Computed properties of PbCd3S2Se2 (R3m)

This crystal was built from BeZn3S2Se2 (R3m; itself made from BeZn3S4 by substitution) by replacing Zn by Cd, then replacing Be by Pb.

VASP relaxed the cell in HSE06, with PBE PAW potentials (S, Se, Cd, Pb_d), a 450 eV cutoff, Gaussian smearing of 0.02 eV, 25% exact exchange screened at 0.2 1/Å, and energies, forces and stresses corrected to twice the k-points along each axis by r2SCAN's change. A copy was also relaxed with r2SCAN (VASP) and the machine-learned potential PET-OMat-S.

Computing times, on virtual CPUs of a shared Intel Xeon server
Method | k-points | One run
HSE06 (VASP) | 3×3×3 | 6.4 min on 8 CPUs
r2SCAN (VASP) | 7×7×7 | 5 min on 4 CPUs
LAK (VASP) | 7×7×7 | 11 min on 2 CPUs
TASK (VASP) | 7×7×7 | 5 min on 2 CPUs
DD-PBE0 (VASP) | 4×4×4 | 6.2 min on 16 CPUs
PET-OMat-S | n/a | under 1 s on 1 CPU
One run is the wall time to compute the 8-atom cell from scratch, at fixed geometry with those k-points, plus any analysis of its bands, orbitals and charges, which differs between methods. One run of DD-PBE0 (VASP) leaves out the run for its permittivity. Semilocal runs correct the energies, forces and stresses of HSE06 (VASP) for a coarse k-mesh, and a single run's time leaves them out.

A machine-learned potential finds that this structure, once disturbed, distorts and gains at least 39 meV per atom. Spin-orbit coupling is left out of the properties listed below, though the crystal holds Pb. The formation energy's elemental references include the S8 molecule. The HSE06 k-mesh is coarse, which can put its gap about 0.1 eV off.

data_PbCd3S2Se2
_symmetry_space_group_name_H-M 'R3m'
_symmetry_Int_Tables_number 160
_cell_length_a 4.263
_cell_length_b 4.263
_cell_length_c 44.805
_cell_angle_alpha 90
_cell_angle_beta 90
_cell_angle_gamma 120
loop_
_atom_site_label
_atom_site_fract_x
_atom_site_fract_y
_atom_site_fract_z
Pb1 0 0 0.2542
S1 0 0 0.0642
S2 0 0 0.3224
Cd1 0 0 0.0063
Cd2 0 0 0.7469
Cd3 0 0 0.4941
Se1 0 0 0.8074
Se2 0 0 0.5545

At 0 K, PET-OMat-S finds a vibration that is very soft or unstable.

Property | HSE06 | r2SCAN | PET-OMat-S
Band gap (eV) | 1.87 | 1.45 | n/a
Formation energy (eV/atom) | −0.628 | −0.665 | −0.546
Volume per atom (Å³) | 29.39 | 29.27 | 30.13
Harmonic-mean electron mass (m_e) | n/a | 0.237 | n/a

In HSE06 the gap is indirect. TASK in the program VASP disagrees on the band gap, giving 2.45 eV. PBEsol in the program Quantum ESPRESSO disagrees on the band gap, giving 0.98 eV.